Ba8LaYO10 (P4)

This crystal was derived from Ba4LaO5 (I4) by replacing 50% of the La by Y in an ordered pattern.

Method
We optimised the atoms and lattice with plane-wave r2SCAN in VASP, keeping the symmetry. For comparison we relaxed it with PBEsol (VASP) and the machine-learned potential SevenNet-0.

Computing times, on virtual CPUs of a shared Intel Xeon server
Method | k-points | One run
r2SCAN (VASP) | 6×4×4 | not given
r2SCAN (GPAW) | 6×4×4 | 24 min on 8 CPUs
PBEsol (VASP) | 6×4×4 | not given
SevenNet-0 | n/a | under 1 s on 1 CPU
One run is the wall time to compute the 20-atom cell from scratch, at fixed geometry with those k-points, plus any analysis of its bands, orbitals and charges, which differs between methods.

The density of states is a broadened average over interpolated bands, and can be 20% or more from the value at the Fermi level itself.

Structure
The crystal is tetragonal, P4 (No. 75), with a = 8.550 Å, c = 5.454 Å. Its sites are O 1a (0, 0, 0.937), 1b (1/2, 1/2, 0.477), 4d (0.255, 0.088, 0.498), 4d (0.226, 0.408, 0.000); Ba 4d (0.299, 0.099, 0.001), 4d (0.199, 0.395, 0.499); Y 1a (0, 0, 0.533); La 1b (1/2, 1/2, 0.008).

Properties
Formation energy (eV/atom): r2SCAN gives −2.893, PBEsol gives −2.739, SevenNet-0 gives −2.674
Volume per atom (Å³): r2SCAN gives 19.94, PBEsol gives 19.34, SevenNet-0 gives 21.07
Bulk modulus (GPa): SevenNet-0 gives 59
Density of states within 0.4 eV of E_F (states/eV per atom): r2SCAN gives 0.21, PBEsol gives 0.21

It has no band gap in r2SCAN, and the states at the Fermi level are mainly Ba d.

Stability
At 0 K, SevenNet-0 finds no imaginary vibration in a supercell of 40 atoms.